Relaxed structures: Sr2Ru2NiIrAs4

Biaxial strain was applied to Sr2Ru2NiIrAs4 in the (010) plane. Positive strain is tensile. Indices refer to the conventional cell of the ordered crystal (C222). On the tetragonal axes of the simpler crystal in which Ir and Ni aren't told apart, (010) is of the type {001}. The atoms and the rest of the lattice relaxed, so that the only stress is the imposed one.

Sr2Ru2NiIrAs4 (C222), relaxed in r2SCAN (our DFT code):
{"group": "C222", "cell": {"a": 5.715, "b": 12.048, "c": 5.721}, "sites": [["As", "8l", 0.2447, 0.3908, 0.2549], ["Ir", "2a", 0, 0, 0], ["Ni", "2c", 0, 0.5, 0.5], ["Ru", "2b", 0, 0.5, 0], ["Ru", "2d", 0, 0, 0.5], ["Sr", "4k", 0.25, 0.25, 0.7528]]}

Sr2Ru2NiIrAs4 (C222), relaxed in PBEsol (our DFT code):
{"group": "C222", "cell": {"a": 5.691, "b": 11.759, "c": 5.696}, "sites": [["As", "8l", 0.244, 0.1121, 0.2445], ["Ir", "2c", 0, 0.5, 0.5], ["Ni", "2a", 0, 0, 0], ["Ru", "2b", 0, 0.5, 0], ["Ru", "2d", 0, 0, 0.5], ["Sr", "4k", 0.25, 0.25, 0.7472]]}

Sr2Ru2NiIrAs4 (C222), relaxed in vdW-DF3-opt2 (Quantum ESPRESSO):
{"group": "C222", "cell": {"a": 5.739, "b": 11.838, "c": 5.744}, "sites": [["As", "8l", 0.2437, 0.3872, 0.2558], ["Ir", "2a", 0, 0, 0], ["Ni", "2c", 0, 0.5, 0.5], ["Ru", "2b", 0, 0.5, 0], ["Ru", "2d", 0, 0, 0.5], ["Sr", "4k", 0.25, 0.25, 0.7533]]}

Sr2Ru2NiIrAs4 (C222), relaxed in LDA (VASP):
{"group": "C222", "cell": {"a": 5.666, "b": 11.624, "c": 5.67}, "sites": [["As", "8l", 0.2429, 0.3871, 0.2566], ["Ir", "2a", 0, 0, 0], ["Ni", "2c", 0, 0.5, 0.5], ["Ru", "2b", 0, 0.5, 0], ["Ru", "2d", 0, 0, 0.5], ["Sr", "4k", 0.25, 0.25, 0.7531]]}

Sr2Ru2NiIrAs4 (C222), relaxed in r2SCAN+SOC (our DFT code):
{"group": "C222", "cell": {"a": 5.713, "b": 12.055, "c": 5.719}, "sites": [["As", "8l", 0.2447, 0.1093, 0.2451], ["Ir", "2c", 0, 0.5, 0.5], ["Ni", "2a", 0, 0, 0], ["Ru", "2b", 0, 0.5, 0], ["Ru", "2d", 0, 0, 0.5], ["Sr", "4k", 0.25, 0.25, 0.7472]]}

Sr2Ru2NiIrAs4 (C222), relaxed in HSE06 (our DFT code):
{"group": "C222", "cell": {"a": 5.679, "b": 12.039, "c": 5.683}, "sites": [["As", "8l", 0.2472, 0.3904, 0.2526], ["Ir", "2a", 0, 0, 0], ["Ni", "2c", 0, 0.5, 0.5], ["Ru", "2b", 0, 0.5, 0], ["Ru", "2d", 0, 0, 0.5], ["Sr", "4k", 0.25, 0.25, 0.7523]]}

Sr2Ru2NiIrAs4 (C222), relaxed in HISS (our DFT code):
{"group": "C222", "cell": {"a": 5.654, "b": 12.051, "c": 5.657}, "sites": [["As", "8l", 0.2481, 0.3912, 0.2518], ["Ir", "2a", 0, 0, 0], ["Ni", "2c", 0, 0.5, 0.5], ["Ru", "2b", 0, 0.5, 0], ["Ru", "2d", 0, 0, 0.5], ["Sr", "4k", 0.25, 0.25, 0.7523]]}

Sr2Ru2NiIrAs4 (C222), relaxed in rev-vdW-DF2 (CP2K):
{"group": "C222", "cell": {"a": 5.778, "b": 11.889, "c": 5.781}, "sites": [["As", "8l", 0.244, 0.1129, 0.2444], ["Ir", "2c", 0, 0.5, 0.5], ["Ni", "2a", 0, 0, 0], ["Ru", "2b", 0, 0.5, 0], ["Ru", "2d", 0, 0, 0.5], ["Sr", "4k", 0.25, 0.25, 0.7465]]}

Sr2Ru2NiIrAs4 (C222), -1.2% biaxial strain in the (010) plane, relaxed in r2SCAN (our DFT code):
{"group": "C222", "cell": {"a": 5.646, "b": 12.233, "c": 5.652}, "sites": [["As", "8l", 0.2452, 0.1098, 0.2455], ["Ir", "2c", 0, 0.5, 0.5], ["Ni", "2a", 0, 0, 0], ["Ru", "2b", 0, 0.5, 0], ["Ru", "2d", 0, 0, 0.5], ["Sr", "4k", 0.25, 0.25, 0.7472]]}

Sr2Ru2NiIrAs4 (C222), -1.2% biaxial strain in the (010) plane, relaxed in PBEsol (our DFT code):
{"group": "C222", "cell": {"a": 5.623, "b": 11.965, "c": 5.627}, "sites": [["As", "8l", 0.2446, 0.3875, 0.2551], ["Ir", "2a", 0, 0, 0], ["Ni", "2c", 0, 0.5, 0.5], ["Ru", "2b", 0, 0.5, 0], ["Ru", "2d", 0, 0, 0.5], ["Sr", "4k", 0.25, 0.25, 0.7529]]}

Sr2Ru2NiIrAs4 (C222), -1.2% biaxial strain in the (010) plane, relaxed in r2SCAN+SOC (our DFT code):
{"group": "C222", "cell": {"a": 5.644, "b": 12.24, "c": 5.65}, "sites": [["As", "8l", 0.2453, 0.1099, 0.2456], ["Ir", "2c", 0, 0.5, 0.5], ["Ni", "2a", 0, 0, 0], ["Ru", "2b", 0, 0.5, 0], ["Ru", "2d", 0, 0, 0.5], ["Sr", "4k", 0.25, 0.25, 0.7472]]}

Sr2Ru2NiIrAs4 (C222), -1.2% biaxial strain in the (010) plane, relaxed in HISS (our DFT code):
{"group": "C222", "cell": {"a": 5.587, "b": 12.214, "c": 5.59}, "sites": [["As", "8l", 0.248, 0.109, 0.248], ["Ir", "2c", 0, 0.5, 0.5], ["Ni", "2a", 0, 0, 0], ["Ru", "2b", 0, 0.5, 0], ["Ru", "2d", 0, 0, 0.5], ["Sr", "4k", 0.25, 0.25, 0.7476]]}

Sr2Ru2NiIrAs4 (C222), -1.2% biaxial strain in the (010) plane, relaxed in rev-vdW-DF2 (CP2K):
{"group": "C222", "cell": {"a": 5.708, "b": 12.1, "c": 5.712}, "sites": [["As", "8l", 0.2447, 0.3867, 0.2551], ["Ir", "2a", 0, 0, 0], ["Ni", "2c", 0, 0.5, 0.5], ["Ru", "2b", 0, 0.5, 0], ["Ru", "2d", 0, 0, 0.5], ["Sr", "4k", 0.25, 0.25, 0.7535]]}

Sr2Ru2NiIrAs4 (C222), -2.4% biaxial strain in the (010) plane, relaxed in r2SCAN (our DFT code):
{"group": "C222", "cell": {"a": 5.577, "b": 12.424, "c": 5.583}, "sites": [["As", "8l", 0.2457, 0.3897, 0.2541], ["Ir", "2a", 0, 0, 0], ["Ni", "2c", 0, 0.5, 0.5], ["Ru", "2b", 0, 0.5, 0], ["Ru", "2d", 0, 0, 0.5], ["Sr", "4k", 0.25, 0.25, 0.7528]]}

Sr2Ru2NiIrAs4 (C222), -2.4% biaxial strain in the (010) plane, relaxed in PBEsol (our DFT code):
{"group": "C222", "cell": {"a": 5.555, "b": 12.168, "c": 5.559}, "sites": [["As", "8l", 0.2451, 0.3872, 0.2548], ["Ir", "2a", 0, 0, 0], ["Ni", "2c", 0, 0.5, 0.5], ["Ru", "2b", 0, 0.5, 0], ["Ru", "2d", 0, 0, 0.5], ["Sr", "4k", 0.25, 0.25, 0.7529]]}

Sr2Ru2NiIrAs4 (C222), -2.4% biaxial strain in the (010) plane, relaxed in r2SCAN+SOC (our DFT code):
{"group": "C222", "cell": {"a": 5.576, "b": 12.43, "c": 5.582}, "sites": [["As", "8l", 0.2458, 0.3896, 0.2541], ["Ir", "2a", 0, 0, 0], ["Ni", "2c", 0, 0.5, 0.5], ["Ru", "2b", 0, 0.5, 0], ["Ru", "2d", 0, 0, 0.5], ["Sr", "4k", 0.25, 0.25, 0.7528]]}

Sr2Ru2NiIrAs4 (C222), -2.4% biaxial strain in the (010) plane, relaxed in HISS (our DFT code):
{"group": "C222", "cell": {"a": 5.519, "b": 12.388, "c": 5.522}, "sites": [["As", "8l", 0.2478, 0.3908, 0.2521], ["Ir", "2a", 0, 0, 0], ["Ni", "2c", 0, 0.5, 0.5], ["Ru", "2b", 0, 0.5, 0], ["Ru", "2d", 0, 0, 0.5], ["Sr", "4k", 0.25, 0.25, 0.7524]]}

Sr2Ru2NiIrAs4 (C222), -2.4% biaxial strain in the (010) plane, relaxed in rev-vdW-DF2 (CP2K):
{"group": "C222", "cell": {"a": 5.639, "b": 12.311, "c": 5.642}, "sites": [["As", "8l", 0.2452, 0.3863, 0.2548], ["Ir", "2a", 0, 0, 0], ["Ni", "2c", 0, 0.5, 0.5], ["Ru", "2b", 0, 0.5, 0], ["Ru", "2d", 0, 0, 0.5], ["Sr", "4k", 0.25, 0.25, 0.7535]]}

Sr2Ru2NiIrAs4 (C222), -3.6% biaxial strain in the (010) plane, relaxed in r2SCAN (our DFT code):
{"group": "C222", "cell": {"a": 5.509, "b": 12.618, "c": 5.515}, "sites": [["As", "8l", 0.2461, 0.1108, 0.246], ["Ir", "2c", 0, 0.5, 0.5], ["Ni", "2a", 0, 0, 0], ["Ru", "2b", 0, 0.5, 0], ["Ru", "2d", 0, 0, 0.5], ["Sr", "4k", 0.25, 0.25, 0.7471]]}

Sr2Ru2NiIrAs4 (C222), -3.6% biaxial strain in the (010) plane, relaxed in PBEsol (our DFT code):
{"group": "C222", "cell": {"a": 5.487, "b": 12.371, "c": 5.491}, "sites": [["As", "8l", 0.2455, 0.3868, 0.2546], ["Ir", "2a", 0, 0, 0], ["Ni", "2c", 0, 0.5, 0.5], ["Ru", "2b", 0, 0.5, 0], ["Ru", "2d", 0, 0, 0.5], ["Sr", "4k", 0.25, 0.25, 0.7531]]}

Sr2Ru2NiIrAs4 (C222), -3.6% biaxial strain in the (010) plane, relaxed in vdW-DF3-opt2 (Quantum ESPRESSO):
{"group": "C222", "cell": {"a": 5.533, "b": 12.458, "c": 5.537}, "sites": [["As", "8l", 0.2454, 0.386, 0.2548], ["Ir", "2a", 0, 0, 0], ["Ni", "2c", 0, 0.5, 0.5], ["Ru", "2b", 0, 0.5, 0], ["Ru", "2d", 0, 0, 0.5], ["Sr", "4k", 0.25, 0.25, 0.7534]]}

Sr2Ru2NiIrAs4 (C222), -3.6% biaxial strain in the (010) plane, relaxed in LDA (VASP):
{"group": "C222", "cell": {"a": 5.462, "b": 12.261, "c": 5.466}, "sites": [["As", "8l", 0.2445, 0.3861, 0.2556], ["Ir", "2a", 0, 0, 0], ["Ni", "2c", 0, 0.5, 0.5], ["Ru", "2b", 0, 0.5, 0], ["Ru", "2d", 0, 0, 0.5], ["Sr", "4k", 0.25, 0.25, 0.7535]]}

Sr2Ru2NiIrAs4 (C222), -3.6% biaxial strain in the (010) plane, relaxed in r2SCAN+SOC (our DFT code):
{"group": "C222", "cell": {"a": 5.507, "b": 12.624, "c": 5.513}, "sites": [["As", "8l", 0.246, 0.3891, 0.254], ["Ir", "2a", 0, 0, 0], ["Ni", "2c", 0, 0.5, 0.5], ["Ru", "2b", 0, 0.5, 0], ["Ru", "2d", 0, 0, 0.5], ["Sr", "4k", 0.25, 0.25, 0.7529]]}

Sr2Ru2NiIrAs4 (C222), -3.6% biaxial strain in the (010) plane, relaxed in HSE06 (our DFT code):
{"group": "C222", "cell": {"a": 5.474, "b": 12.579, "c": 5.479}, "sites": [["As", "8l", 0.2474, 0.1104, 0.2473], ["Ir", "2c", 0, 0.5, 0.5], ["Ni", "2a", 0, 0, 0], ["Ru", "2b", 0, 0.5, 0], ["Ru", "2d", 0, 0, 0.5], ["Sr", "4k", 0.25, 0.25, 0.7475]]}

Sr2Ru2NiIrAs4 (C222), -3.6% biaxial strain in the (010) plane, relaxed in HISS (our DFT code):
{"group": "C222", "cell": {"a": 5.451, "b": 12.568, "c": 5.455}, "sites": [["As", "8l", 0.2477, 0.3906, 0.2523], ["Ir", "2a", 0, 0, 0], ["Ni", "2c", 0, 0.5, 0.5], ["Ru", "2b", 0, 0.5, 0], ["Ru", "2d", 0, 0, 0.5], ["Sr", "4k", 0.25, 0.25, 0.7525]]}

Sr2Ru2NiIrAs4 (C222), -3.6% biaxial strain in the (010) plane, relaxed in rev-vdW-DF2 (CP2K):
{"group": "C222", "cell": {"a": 5.57, "b": 12.522, "c": 5.573}, "sites": [["As", "8l", 0.2455, 0.386, 0.2546], ["Ir", "2a", 0, 0, 0], ["Ni", "2c", 0, 0.5, 0.5], ["Ru", "2b", 0, 0.5, 0], ["Ru", "2d", 0, 0, 0.5], ["Sr", "4k", 0.25, 0.25, 0.7535]]}

Sr2Ru2NiIrAs4 (C222), -3.6% biaxial strain in the (010) plane, other dimensions held, relaxed in r2SCAN (our DFT code):
{"group": "C222", "cell": {"a": 5.509, "b": 12.049, "c": 5.515}, "sites": [["As", "8l", 0.2449, 0.1138, 0.245], ["Ir", "2c", 0, 0.5, 0.5], ["Ni", "2a", 0, 0, 0], ["Ru", "2b", 0, 0.5, 0], ["Ru", "2d", 0, 0, 0.5], ["Sr", "4k", 0.25, 0.25, 0.7469]]}

Sr2Ru2NiIrAs4 (C222), -3.6% biaxial strain in the (010) plane, other dimensions held, relaxed in PBEsol (our DFT code):
{"group": "C222", "cell": {"a": 5.487, "b": 11.759, "c": 5.491}, "sites": [["As", "8l", 0.2443, 0.3832, 0.2557], ["Ir", "2a", 0, 0, 0], ["Ni", "2c", 0, 0.5, 0.5], ["Ru", "2b", 0, 0.5, 0], ["Ru", "2d", 0, 0, 0.5], ["Sr", "4k", 0.25, 0.25, 0.7535]]}

Sr2Ru2NiIrAs4 (C222), -3.6% biaxial strain in the (010) plane, other dimensions held, relaxed in r2SCAN+SOC (our DFT code):
{"group": "C222", "cell": {"a": 5.507, "b": 12.055, "c": 5.513}, "sites": [["As", "8l", 0.245, 0.386, 0.2549], ["Ir", "2a", 0, 0, 0], ["Ni", "2c", 0, 0.5, 0.5], ["Ru", "2b", 0, 0.5, 0], ["Ru", "2d", 0, 0, 0.5], ["Sr", "4k", 0.25, 0.25, 0.7531]]}

Sr2Ru2NiIrAs4 (C222), -3.6% biaxial strain in the (010) plane, other dimensions held, relaxed in HISS (our DFT code):
{"group": "C222", "cell": {"a": 5.451, "b": 12.045, "c": 5.455}, "sites": [["As", "8l", 0.2469, 0.3874, 0.2531], ["Ir", "2a", 0, 0, 0], ["Ni", "2c", 0, 0.5, 0.5], ["Ru", "2b", 0, 0.5, 0], ["Ru", "2d", 0, 0, 0.5], ["Sr", "4k", 0.25, 0.25, 0.7525]]}

Sr2Ru2NiIrAs4 (C222), -3.6% biaxial strain in the (010) plane, other dimensions held, relaxed in rev-vdW-DF2 (CP2K):
{"group": "C222", "cell": {"a": 5.57, "b": 11.891, "c": 5.573}, "sites": [["As", "8l", 0.2442, 0.3826, 0.2558], ["Ir", "2a", 0, 0, 0], ["Ni", "2c", 0, 0.5, 0.5], ["Ru", "2b", 0, 0.5, 0], ["Ru", "2d", 0, 0, 0.5], ["Sr", "4k", 0.25, 0.25, 0.7539]]}
